Relaxed structures: MgGeN2

One point defect at a time was put into strained MgGeN2: N vacancy (next to 1 Ge and 3 Mg); Mg vacancy; Li interstitial. The perfect cell has 36 atoms. Its lattice was held, and the atoms relaxed.

MgGeN2 (P3m1), under -2.25% of biaxial strain in the (0001) plane (on the ordered crystal's own axes), relaxed in PBEsol (VASP):
{"group": "P3m1", "cell": {"a": 3.141, "c": 5.423}, "sites": [["Ge", "1c", "2/3", "1/3", 0.0288], ["Mg", "1a", 0, 0, 0.4921], ["N", "1a", 0, 0, 0.8873], ["N", "1c", "2/3", "1/3", 0.3517]]}

A neutral N vacancy (next to 1 Ge and 3 Mg) in MgGeN2 (P3m1), under -2.25% of biaxial strain in the (0001) plane (on the ordered crystal's own axes), 36-atom cell, spin-polarized, relaxed in PBEsol (VASP):
{"group": "R3m", "cell": {"a": 9.422, "c": 16.27}, "sites": [["Ge", "3a", 0, 0, 0.1265], ["Ge", "3a", 0, 0, 0.4524], ["Ge", "3a", 0, 0, 0.7871], ["Ge", "18c", 0.0023, 0.3343, 0.7864], ["Mg", "9b", 0.2184, 0.1092, 0.2776], ["Mg", "9b", 0.2217, 0.1108, 0.6087], ["Mg", "9b", 0.2218, 0.4435, 0.6077], ["N", "3a", 0, 0, 0.5607], ["N", "3a", 0, 0, 0.8948], ["N", "9b", 0.2204, 0.4407, 0.7385], ["N", "9b", 0.2215, 0.4429, 0.0741], ["N", "9b", 0.2219, 0.4438, 0.4076], ["N", "18c", 0.005, 0.3382, 0.8949]]}

A neutral Mg vacancy in MgGeN2 (P3m1), under -2.25% of biaxial strain in the (0001) plane (on the ordered crystal's own axes), 36-atom cell, spin-polarized, relaxed in PBEsol (VASP):
{"group": "R3m", "cell": {"a": 9.422, "c": 16.27}, "sites": [["Ge", "9b", 0.1094, 0.2188, 0.3445], ["Ge", "9b", 0.1096, 0.2191, 0.0062], ["Ge", "9b", 0.1106, 0.5553, 0.3422], ["Mg", "3a", 0, 0, 0.4981], ["Mg", "3a", 0, 0, 0.8279], ["Mg", "18c", 0.0084, 0.3395, 0.8317], ["N", "3a", 0, 0, 0.3024], ["N", "3a", 0, 0, 0.6293], ["N", "3a", 0, 0, 0.9584], ["N", "9b", 0.1039, 0.2079, 0.1148], ["N", "9b", 0.107, 0.5535, 0.1203], ["N", "9b", 0.1105, 0.5553, 0.4497], ["N", "18c", 0.0004, 0.3323, 0.2961]]}

A neutral Li interstitial in MgGeN2 (P3m1), under -2.25% of biaxial strain in the (0001) plane (on the ordered crystal's own axes), 36-atom cell, relaxed in PBEsol (VASP):
{"group": "R3m", "cell": {"a": 9.422, "c": 16.27}, "sites": [["Ge", "9b", 0.2215, 0.1108, 0.2359], ["Ge", "9b", 0.2221, 0.4442, 0.5648], ["Ge", "9b", 0.2221, 0.4442, 0.2291], ["Li", "3a", 0, 0, 0.4408], ["Mg", "9b", 0.0885, 0.5442, 0.0482], ["Mg", "9b", 0.1102, 0.5551, 0.3876], ["Mg", "9b", 0.1107, 0.2214, 0.0552], ["N", "9b", 0.1086, 0.5543, 0.5197], ["N", "9b", 0.1098, 0.2196, 0.1879], ["N", "9b", 0.1102, 0.2203, 0.5137], ["N", "9b", 0.2094, 0.1047, 0.6693], ["N", "9b", 0.2164, 0.1082, 0.3459], ["N", "9b", 0.2219, 0.4439, 0.673]]}
